Relaxed structures: W2S2SeTe

In W2S2SeTe, one Te atom in 6 (site 2 of 2) was replaced by As, I or Bi. All runs used one cell of 36 atoms, in which the atoms and the lattice relaxed.

W2S2SeTe (P3m1), relaxed in vdW-DF3-opt2 (Quantum ESPRESSO):
{"group": "P3m1", "cell": {"a": 3.286, "c": 26.029}, "sites": [["S", "1a", 0, 0, 0.1769], ["S", "1a", 0, 0, 0.2951], ["S", "1b", "1/3", "2/3", 0.0612], ["S", "1b", "1/3", "2/3", 0.943], ["Se", "1b", "1/3", "2/3", 0.4139], ["Se", "1b", "1/3", "2/3", 0.5432], ["Te", "1a", 0, 0, 0.6711], ["Te", "1a", 0, 0, 0.8191], ["W", "1a", 0, 0, 0.0021], ["W", "1a", 0, 0, 0.4785], ["W", "1b", "1/3", "2/3", 0.236], ["W", "1b", "1/3", "2/3", 0.7451]]}

As substituting for Te (site 2 of 2) in W2S2SeTe (P3m1), 1 in 6, relaxed in r2SCAN+rVV10 (our DFT code):
{"group": "P31m", "cell": {"a": 5.649, "c": 26.319}, "sites": [["As", "1a", 0, 0, 0.1852], ["S", "1a", 0, 0, 0.7058], ["S", "1a", 0, 0, 0.8223], ["S", "2b", "1/3", "2/3", 0.7058], ["S", "2b", "1/3", "2/3", 0.8223], ["S", "3c", 0, 0.6666, 0.9404], ["S", "3c", 0, 0.6672, 0.0569], ["Se", "3c", 0, 0.6664, 0.4573], ["Se", "3c", 0, 0.6668, 0.585], ["Te", "1a", 0, 0, 0.33], ["Te", "2b", "1/3", "2/3", 0.1814], ["Te", "2b", "1/3", "2/3", 0.3258], ["W", "1a", 0, 0, 0.5211], ["W", "1a", 0, 0, 0.9985], ["W", "2b", "1/3", "2/3", 0.5212], ["W", "2b", "1/3", "2/3", 0.9986], ["W", "3c", 0, 0.6667, 0.764], ["W", "3c", 0, 0.6811, 0.2537]]}

As substituting for Te (site 2 of 2) in W2S2SeTe (P3m1), 1 in 6, relaxed in rVV10 (our DFT code):
{"group": "P31m", "cell": {"a": 5.734, "c": 26.36}, "sites": [["As", "1a", 0, 0, 0.183], ["S", "1a", 0, 0, 0.7054], ["S", "1a", 0, 0, 0.8233], ["S", "2b", "1/3", "2/3", 0.7054], ["S", "2b", "1/3", "2/3", 0.8233], ["S", "3c", 0, 0.6666, 0.9392], ["S", "3c", 0, 0.6672, 0.0571], ["Se", "3c", 0, 0.6663, 0.4568], ["Se", "3c", 0, 0.6668, 0.5868], ["Te", "1a", 0, 0, 0.3311], ["Te", "2b", "1/3", "2/3", 0.1799], ["Te", "2b", "1/3", "2/3", 0.3264], ["W", "1a", 0, 0, 0.5217], ["W", "1a", 0, 0, 0.998], ["W", "2b", "1/3", "2/3", 0.5218], ["W", "2b", "1/3", "2/3", 0.9981], ["W", "3c", 0, 0.6667, 0.7644], ["W", "3c", 0, 0.6823, 0.2532]]}

I substituting for Te (site 2 of 2) in W2S2SeTe (P3m1), 1 in 6, spin-polarized, relaxed in r2SCAN+rVV10 (our DFT code):
{"group": "P31m", "cell": {"a": 5.689, "c": 26.179}, "sites": [["I", "1a", 0, 0, 0.1801], ["S", "1a", 0, 0, 0.7059], ["S", "1a", 0, 0, 0.8223], ["S", "2b", "1/3", "2/3", 0.7059], ["S", "2b", "1/3", "2/3", 0.8223], ["S", "3c", 0, 0.6666, 0.9408], ["S", "3c", 0, 0.6668, 0.057], ["Se", "3c", 0, 0.6667, 0.585], ["Se", "3c", 0, 0.6667, 0.4572], ["Te", "1a", 0, 0, 0.3272], ["Te", "2b", "1/3", "2/3", 0.1806], ["Te", "2b", "1/3", "2/3", 0.328], ["W", "1a", 0, 0, 0.5211], ["W", "1a", 0, 0, 0.9989], ["W", "2b", "1/3", "2/3", 0.5211], ["W", "2b", "1/3", "2/3", 0.9989], ["W", "3c", 0, 0.662, 0.2546], ["W", "3c", 0, 0.6667, 0.7641]]}

I substituting for Te (site 2 of 2) in W2S2SeTe (P3m1), 1 in 6, spin-polarized, relaxed in rVV10 (our DFT code):
{"group": "P31m", "cell": {"a": 5.775, "c": 26.247}, "sites": [["I", "1a", 0, 0, 0.179], ["S", "1a", 0, 0, 0.7055], ["S", "1a", 0, 0, 0.8231], ["S", "2b", "1/3", "2/3", 0.7055], ["S", "2b", "1/3", "2/3", 0.8231], ["S", "3c", 0, 0.6666, 0.9393], ["S", "3c", 0, 0.6668, 0.0567], ["Se", "3c", 0, 0.6667, 0.5867], ["Se", "3c", 0, 0.6668, 0.4569], ["Te", "1a", 0, 0, 0.328], ["Te", "2b", "1/3", "2/3", 0.1791], ["Te", "2b", "1/3", "2/3", 0.3293], ["W", "1a", 0, 0, 0.5218], ["W", "1a", 0, 0, 0.998], ["W", "2b", "1/3", "2/3", 0.5218], ["W", "2b", "1/3", "2/3", 0.998], ["W", "3c", 0, 0.66, 0.2545], ["W", "3c", 0, 0.6667, 0.7643]]}

Bi substituting for Te (site 2 of 2) in W2S2SeTe (P3m1), 1 in 6, relaxed in r2SCAN+rVV10 (our DFT code):
{"group": "P31m", "cell": {"a": 5.667, "c": 26.494}, "sites": [["Bi", "1a", 0, 0, 0.172], ["S", "1a", 0, 0, 0.7057], ["S", "1a", 0, 0, 0.8211], ["S", "2b", "1/3", "2/3", 0.7057], ["S", "2b", "1/3", "2/3", 0.8211], ["S", "3c", 0, 0.6659, 0.0538], ["S", "3c", 0, 0.6669, 0.9384], ["Se", "3c", 0, 0.6663, 0.4593], ["Se", "3c", 0, 0.6668, 0.5858], ["Te", "1a", 0, 0, 0.3334], ["Te", "2b", "1/3", "2/3", 0.1863], ["Te", "2b", "1/3", "2/3", 0.3281], ["W", "1a", 0, 0, 0.5225], ["W", "1a", 0, 0, 0.9962], ["W", "2b", "1/3", "2/3", 0.5226], ["W", "2b", "1/3", "2/3", 0.996], ["W", "3c", 0, 0.6667, 0.7634], ["W", "3c", 0, 0.6844, 0.2576]]}

Bi substituting for Te (site 2 of 2) in W2S2SeTe (P3m1), 1 in 6, relaxed in rVV10 (our DFT code):
{"group": "P31m", "cell": {"a": 5.752, "c": 26.551}, "sites": [["Bi", "1a", 0, 0, 0.1695], ["S", "1a", 0, 0, 0.7053], ["S", "1a", 0, 0, 0.822], ["S", "2b", "1/3", "2/3", 0.7053], ["S", "2b", "1/3", "2/3", 0.822], ["S", "3c", 0, 0.6658, 0.0537], ["S", "3c", 0, 0.6669, 0.9371], ["Se", "3c", 0, 0.6662, 0.4589], ["Se", "3c", 0, 0.6669, 0.5876], ["Te", "1a", 0, 0, 0.3349], ["Te", "2b", "1/3", "2/3", 0.185], ["Te", "2b", "1/3", "2/3", 0.3288], ["W", "1a", 0, 0, 0.5232], ["W", "1a", 0, 0, 0.9955], ["W", "2b", "1/3", "2/3", 0.5233], ["W", "2b", "1/3", "2/3", 0.9953], ["W", "3c", 0, 0.6667, 0.7637], ["W", "3c", 0, 0.6868, 0.2573]]}

Bi substituting for Te (site 2 of 2) in W2S2SeTe (P3m1), 1 in 6, relaxed in vdW-DF3-opt2 (Quantum ESPRESSO):
{"group": "P31m", "cell": {"a": 5.669, "c": 26.296}, "sites": [["Bi", "1a", 0, 0, 0.1697], ["S", "1a", 0, 0, 0.7051], ["S", "1a", 0, 0, 0.8224], ["S", "2b", "1/3", "2/3", 0.7051], ["S", "2b", "1/3", "2/3", 0.8224], ["S", "3c", 0, 0.6658, 0.054], ["S", "3c", 0, 0.667, 0.9368], ["Se", "3c", 0, 0.6662, 0.4589], ["Se", "3c", 0, 0.6669, 0.5873], ["Te", "1a", 0, 0, 0.335], ["Te", "2b", "1/3", "2/3", 0.1848], ["Te", "2b", "1/3", "2/3", 0.329], ["W", "1a", 0, 0, 0.523], ["W", "1a", 0, 0, 0.9955], ["W", "2b", "1/3", "2/3", 0.5232], ["W", "2b", "1/3", "2/3", 0.9953], ["W", "3c", 0, 0.6667, 0.7637], ["W", "3c", 0, 0.6861, 0.2573]]}
